Computed properties of ZrCdNAs (R-3m)

This crystal was built from ThCdNAs (R-3m) by replacing Th by Zr.

Structure relaxed by PBEsol in our DFT code. Also run on that structure: the hybrid HSE06 (our DFT code). Relaxed separately: the machine-learned potential PET-OMat-S and r2SCAN (VASP).

Computing times, on virtual CPUs of a shared AMD EPYC server
Method | k-points | One run
PBEsol (our DFT code) | 10×10×10 | 98 s on 1 CPU
TM (VASP) | 10×10×10 | not given
r2SCAN (VASP) | 10×10×10 | not given
HISS (our DFT code) | 6×6×6 | 3.2 min on 4 CPUs
HSE06 (our DFT code) | 10×10×10 | 7.2 min on 16 CPUs
PET-OMat-S | n/a | 1.4 s on 1 CPU
One run is the wall time to compute the 8-atom cell from scratch, at fixed geometry with those k-points, plus any analysis of its bands, orbitals and charges, which differs between methods.

A machine-learned potential finds that this structure, once disturbed, distorts and gains at least 89 meV per atom. HSE06 tends to make a metal's bands too wide and its moments too large, so a GGA is often nearer to measurement. The density of states is a broadened average over interpolated bands, and can be 20% or more from the value at the Fermi level itself.

data_ZrCdNAs
_symmetry_space_group_name_H-M 'R-3m'
_symmetry_Int_Tables_number 166
_cell_length_a 3.852
_cell_length_b 3.852
_cell_length_c 32.298
_cell_angle_alpha 90
_cell_angle_beta 90
_cell_angle_gamma 120
loop_
_atom_site_label
_atom_site_fract_x
_atom_site_fract_y
_atom_site_fract_z
N1 0 0 0.1937
As1 0 0 0.4022
Cd1 0 0 0.3048
Zr1 0 0 0.1292

Property | Method and value
Formation energy (eV/atom) | PBEsol gives −0.749, PET-OMat-S gives −0.708, r2SCAN gives −0.876
Volume per atom (Å³) | PBEsol gives 17.30, PET-OMat-S gives 18.20, r2SCAN gives 17.85
Bulk modulus (GPa) | PET-OMat-S gives 85
Density of states at E_F (states/eV per atom) | PBEsol gives 0.19, HSE06 gives 0.08, r2SCAN gives 0.10

It has no band gap in PBEsol, and the states at the Fermi level are mainly Zr d and As p. It has none in HSE06 either.

At 0 K, PET-OMat-S finds it unstable, with imaginary vibration in a supercell of 32 atoms (down to 34i cm⁻¹).